BaIn2O4 (R-3m)

This crystal was modelled from BaBi2O4 (R-3m) by replacing Bi by In.

HSE06+D3: hybrid DFT (VASP), gave the structure
r2SCAN+D3(BJ): meta-GGA DFT (VASP), relaxed for itself
MACE-MPA-0+D3(BJ): machine-learned potential, relaxed for itself

Computing times, on virtual CPUs of a shared Intel Xeon server
Method | k-points | One run
HSE06+D3 (VASP) | 3×3×3 | 10 min on 2 CPUs
r2SCAN+D3(BJ) (VASP) | 7×7×7 | 4.5 min on 1 CPU
r2SCAN+D4 (VASP) | 7×7×7 | 3.2 min on 2 CPUs
TASK (VASP) | 7×7×7 | 20 min on 1 CPU
DD-r2SCANH (VASP) | 4×4×4 | 4.2 min on 16 CPUs
MACE-MPA-0+D3(BJ) | n/a | under 1 s on 1 CPU
One run is the wall time to compute the 7-atom cell from scratch, at fixed geometry with those k-points, plus any analysis of its bands, orbitals and charges, which differs between methods. One run of DD-r2SCANH (VASP) leaves out the run for its permittivity. Semilocal runs correct the energies, forces and stresses of HSE06+D3 (VASP) for a coarse k-mesh, and a single run's time leaves them out.

HSE06+D3 (VASP): In tests on layered crystals, this functional mostly had a layer's own lattice within 1%, but put the layers 2 to 3% too far apart. The HSE06+D3 k-mesh is coarse, which can put its gap about 0.1 eV off.

data_BaIn2O4
_symmetry_space_group_name_H-M 'R-3m'
_symmetry_Int_Tables_number 166
_cell_length_a 3.838
_cell_length_b 3.838
_cell_length_c 27.923
_cell_angle_alpha 90
_cell_angle_beta 90
_cell_angle_gamma 120
loop_
_atom_site_label
_atom_site_fract_x
_atom_site_fract_y
_atom_site_fract_z
O1 0 0 0.1356
O2 0 0 0.2826
Ba1 0 0 0
In1 0 0 0.2124

Ba has 6 O at 2.63 Å; In has 5 O at 1.96 to 2.25 Å.

Property | HSE06+D3 | r2SCAN+D3(BJ) | MACE-MPA-0+D3(BJ)
Band gap (eV) | 2.40 | 1.38 | n/a
Formation energy (eV/atom) | n/a | −2.092 | −1.980
Volume per atom (Å³) | 16.96 | 17.09 | 17.40
Bulk modulus (GPa) | 99 | 100 | 79
Harmonic-mean electron mass (m_e) | n/a | 0.412 | n/a
Shear modulus (GPa) | 30 | 27 | 18

In HSE06+D3 the gap is indirect; the conduction edge is mainly O p and In s. In Quantum ESPRESSO, rev-vdW-DF2 gives a band gap of 1.06 eV (while in VASP it gives 0.95 eV). Local-orbital vdW-DF2 in the program SIESTA disagrees on the volume per atom, giving 19.11 Å³. The hybrid DD-r2SCANH in the program VASP disagrees on the band gap, giving 3.10 eV.

At 0 K, rev-vdW-DF2 in the program VASP finds no imaginary vibration at the zone centre.